Relaxed structures: CuCdZn2O4

The amount of F in CuCdZn2O4 was varied, by putting it in place of one O atom (next to 3 Cd and 1 Cu) in cells of 32 and 8 atoms. In each cell the atoms and the lattice relaxed.

CuCdZn2O4 (P3m1), spin-polarized, relaxed in PBEsol+D3(BJ) (GPAW) (doubtful):
{"group": "P3m1", "cell": {"a": 3.245, "c": 10.863}, "sites": [["Cd", "1c", "2/3", "1/3", 0.0075], ["Cu", "1a", 0, 0, 0.7356], ["O", "1a", 0, 0, 0.4453], ["O", "1a", 0, 0, 0.9143], ["O", "1c", "2/3", "1/3", 0.2086], ["O", "1c", "2/3", "1/3", 0.6827], ["Zn", "1a", 0, 0, 0.2646], ["Zn", "1c", "2/3", "1/3", 0.5021]]}

F substituting for O (next to 3 Cd and 1 Cu) in CuCdZn2O4 (P3m1), 6.25% F, spin-polarized, relaxed in r2SCAN (VASP):
{"group": "P3m1", "cell": {"a": 6.557, "c": 11.085}, "sites": [["Cd", "1b", "1/3", "2/3", 0.0111], ["Cd", "3d", 0.347, 0.1735, 0.0111], ["Cu", "1a", 0, 0, 0.7095], ["Cu", "3d", 0.0035, 0.5018, 0.7355], ["F", "1a", 0, 0, 0.9149], ["O", "1a", 0, 0, 0.4455], ["O", "1b", "1/3", "2/3", 0.2113], ["O", "1b", "1/3", "2/3", 0.6797], ["O", "3d", 0.0001, 0.5, 0.4444], ["O", "3d", 0.002, 0.501, 0.9157], ["O", "3d", 0.332, 0.166, 0.2093], ["O", "3d", 0.3395, 0.1698, 0.6805], ["Zn", "1a", 0, 0, 0.2684], ["Zn", "1b", "1/3", "2/3", 0.5028], ["Zn", "3d", 0.0008, 0.5004, 0.2673], ["Zn", "3d", 0.3359, 0.1679, 0.5027]]}

F substituting for O (next to 3 Cd and 1 Cu) in CuCdZn2O4 (P3m1), 6.25% F, spin-polarized, relaxed in PBEsol (Quantum ESPRESSO) (doubtful):
{"group": "P3m1", "cell": {"a": 6.534, "c": 11.002}, "sites": [["Cd", "1b", "1/3", "2/3", 0.0095], ["Cd", "3d", 0.3484, 0.1742, 0.0106], ["Cu", "1a", 0, 0, 0.7079], ["Cu", "3d", 0.0043, 0.5021, 0.7332], ["F", "1a", 0, 0, 0.915], ["O", "1a", 0, 0, 0.4462], ["O", "1b", "1/3", "2/3", 0.2111], ["O", "1b", "1/3", "2/3", 0.6822], ["O", "3d", 0.0017, 0.5008, 0.9136], ["O", "3d", 0.3322, 0.1661, 0.2097], ["O", "3d", 0.3351, 0.1676, 0.6841], ["O", "3d", 0.5001, 0.0002, 0.4457], ["Zn", "1a", 0, 0, 0.2673], ["Zn", "1b", "1/3", "2/3", 0.5023], ["Zn", "3d", 0.0007, 0.5004, 0.2665], ["Zn", "3d", 0.3352, 0.1676, 0.5035]]}

F substituting for O (next to 3 Cd and 1 Cu) in CuCdZn2O4 (P3m1), 25% F, spin-polarized, relaxed in r2SCAN (VASP):
8
Lattice="3.2693 0 0 -1.6347 2.8313 0 0 0 11.4346" pbc="T T T"
Cd 0 1.888 0.272
O 0 1.888 2.51
Zn 1.635 0.944 3.13
O 1.635 0.944 5.11
Zn 0 1.888 5.737
O 0 1.888 7.746
Cu 1.635 0.944 8.08
F 1.635 0.944 10.416

F substituting for O (next to 3 Cd and 1 Cu) in CuCdZn2O4 (P3m1), 25% F, spin-polarized, relaxed in PBEsol (Quantum ESPRESSO):
8
Lattice="3.2561 0 0 -1.6281 2.8199 0 0 0 11.3935" pbc="T T T"
Cd 0 1.88 0.276
O 0 1.88 2.495
Zn 1.628 0.94 3.11
O 1.628 0.94 5.089
Zn 0 1.88 5.718
O 0 1.88 7.732
Cu 1.628 0.94 8.046
F 1.628 0.94 10.379

F substituting for O (next to 3 Cd and 1 Cu) in CuCdZn2O4 (P3m1), 25% F, spin-polarized, relaxed in PBEsol+D3(BJ) (GPAW):
8
Lattice="3.2402 0 0 -1.6201 2.8061 0 0 0 11.271" pbc="T T T"
Cd 0 1.871 0.267
O 0 1.871 2.46
Zn 1.62 0.935 3.072
O 1.62 0.935 5.034
Zn 0 1.871 5.659
O 0 1.871 7.653
Cu 1.62 0.935 7.982
F 1.62 0.935 10.259
